Relaxed structures: PbGeSi4N8

Shear strain was applied to PbGeSi4N8 between [100] and [001]. The strain is the decrease of the right angle between them, in hundredths of a radian. Only the atoms relaxed in the strained cells.

PbGeSi4N8 (I-4), +1.5% shear strain between [100] and [001], relaxed in HSE06 (VASP):
14
Lattice="-3.3076 3.3881 -3.3333 3.3589 3.438 3.3333 3.3076 -3.3881 -3.3333" pbc="T T T"
N 0.271 1.07 -5.124
Si 1.679 0.889 -4.049
N -1.778 2.328 -3.604
Ge 3.35 3.438 -3.33
N 1.806 2.357 -3.066
N 1.648 -0.495 -3.028
Si 2.616 -0.844 -1.67
N 3.642 0.542 -1.652
Si 0.731 2.537 -1.655
N -0.276 3.928 -1.687
N -0.268 1.07 -1.54
N 1.709 2.902 -0.306
Pb 3.371 1.731 0.005
Si 1.689 4.293 0.707

PbGeSi4N8 (I-4), +1.5% shear strain between [100] and [001], relaxed in PBEsol (VASP):
14
Lattice="-3.3194 3.4061 -3.3451 3.3709 3.4563 3.3451 3.3194 -3.4061 -3.3451" pbc="T T T"
N 0.269 1.074 -5.138
Si 1.682 0.896 -4.063
N -1.781 2.343 -3.615
Ge 3.361 3.456 -3.342
N 1.808 2.372 -3.079
N 1.663 -0.495 -3.039
Si 2.626 -0.849 -1.673
N 3.654 0.544 -1.666
Si 0.732 2.548 -1.663
N -0.276 3.947 -1.686
N -0.267 1.074 -1.549
N 1.708 2.918 -0.306
Pb 3.385 1.741 0.005
Si 1.698 4.318 0.708

PbGeSi4N8 (I-4), +1.5% shear strain between [100] and [001], relaxed in r2SCAN (VASP):
14
Lattice="-3.3191 3.3974 -3.3448 3.3705 3.4475 3.3448 3.3191 -3.3974 -3.3448" pbc="T T T"
N 0.274 1.076 -5.139
Si 1.684 0.892 -4.064
N -1.781 2.331 -3.619
Ge 3.362 3.447 -3.342
N 1.809 2.361 -3.074
N 1.66 -0.489 -3.034
Si 2.625 -0.846 -1.676
N 3.659 0.537 -1.664
Si 0.734 2.544 -1.661
N -0.282 3.931 -1.687
N -0.271 1.076 -1.548
N 1.709 2.917 -0.311
Pb 3.384 1.736 0.005
Si 1.695 4.305 0.71

PbGeSi4N8 (I-4), +3% shear strain between [100] and [001], relaxed in HSE06 (VASP):
14
Lattice="-3.282 3.3631 -3.3333 3.3845 3.463 3.3333 3.282 -3.3631 -3.3333" pbc="T T T"
N 0.274 1.071 -5.123
Si 1.684 0.906 -4.054
N -1.764 2.313 -3.606
Ge 3.367 3.463 -3.327
N 1.82 2.371 -3.067
N 1.648 -0.474 -3.027
Si 2.609 -0.815 -1.666
N 3.646 0.569 -1.654
Si 0.75 2.534 -1.651
N -0.247 3.926 -1.691
N -0.266 1.07 -1.538
N 1.734 2.907 -0.306
Pb 3.409 1.757 0.01
Si 1.72 4.301 0.702

PbGeSi4N8 (I-4), +3% shear strain between [100] and [001], relaxed in PBEsol (VASP):
14
Lattice="-3.2937 3.381 -3.3451 3.3966 3.4814 3.3451 3.2937 -3.381 -3.3451" pbc="T T T"
N 0.271 1.074 -5.137
Si 1.688 0.914 -4.068
N -1.768 2.327 -3.617
Ge 3.377 3.481 -3.339
N 1.822 2.386 -3.08
N 1.662 -0.473 -3.039
Si 2.62 -0.82 -1.668
N 3.658 0.57 -1.669
Si 0.752 2.544 -1.659
N -0.247 3.945 -1.69
N -0.266 1.074 -1.547
N 1.734 2.922 -0.306
Pb 3.424 1.766 0.01
Si 1.728 4.325 0.703

PbGeSi4N8 (I-4), +3% shear strain between [100] and [001], relaxed in r2SCAN (VASP):
14
Lattice="-3.2934 3.3724 -3.3448 3.3962 3.4726 3.3448 3.2934 -3.3724 -3.3448" pbc="T T T"
N 0.277 1.077 -5.138
Si 1.69 0.909 -4.069
N -1.768 2.316 -3.621
Ge 3.378 3.472 -3.339
N 1.823 2.375 -3.076
N 1.66 -0.467 -3.033
Si 2.618 -0.817 -1.671
N 3.663 0.563 -1.666
Si 0.754 2.541 -1.657
N -0.253 3.929 -1.691
N -0.269 1.076 -1.546
N 1.735 2.921 -0.311
Pb 3.423 1.762 0.01
Si 1.726 4.313 0.705

PbGeSi4N8 (I-4), +4.5% shear strain between [100] and [001], relaxed in HSE06 (VASP):
14
Lattice="-3.2564 3.3381 -3.3333 3.4101 3.488 3.3333 3.2564 -3.3381 -3.3333" pbc="T T T"
N 0.277 1.071 -5.122
Si 1.689 0.922 -4.059
N -1.751 2.297 -3.608
Ge 3.383 3.488 -3.325
N 1.834 2.385 -3.068
N 1.646 -0.453 -3.027
Si 2.603 -0.786 -1.662
N 3.65 0.595 -1.656
N -0.218 3.925 -1.696
Si 0.77 2.531 -1.647
N -0.265 1.07 -1.536
N 1.76 2.912 -0.307
Pb 3.447 1.782 0.014
Si 1.75 4.309 0.698

PbGeSi4N8 (I-4), +4.5% shear strain between [100] and [001], relaxed in PBEsol (VASP):
14
Lattice="-3.268 3.3559 -3.3451 3.4223 3.5065 3.3451 3.268 -3.3559 -3.3451" pbc="T T T"
N 0.274 1.074 -5.136
Si 1.693 0.931 -4.074
N -1.755 2.311 -3.62
Ge 3.393 3.507 -3.336
N 1.836 2.4 -3.082
N 1.661 -0.45 -3.038
Si 2.613 -0.791 -1.664
N 3.663 0.596 -1.67
Si 0.772 2.54 -1.655
N -0.218 3.943 -1.696
N -0.266 1.074 -1.544
N 1.761 2.927 -0.307
Pb 3.464 1.791 0.015
Si 1.759 4.333 0.699

PbGeSi4N8 (I-4), +4.5% shear strain between [100] and [001], relaxed in r2SCAN (VASP):
14
Lattice="-3.2677 3.3473 -3.3448 3.4219 3.4976 3.3448 3.2677 -3.3473 -3.3448" pbc="T T T"
N 0.28 1.077 -5.137
Si 1.695 0.926 -4.074
N -1.755 2.3 -3.623
Ge 3.394 3.498 -3.336
N 1.837 2.388 -3.077
N 1.659 -0.445 -3.032
Si 2.612 -0.789 -1.667
N 3.667 0.589 -1.668
Si 0.773 2.537 -1.653
N -0.224 3.927 -1.696
N -0.268 1.076 -1.544
N 1.761 2.926 -0.312
Pb 3.461 1.787 0.015
Si 1.756 4.321 0.701
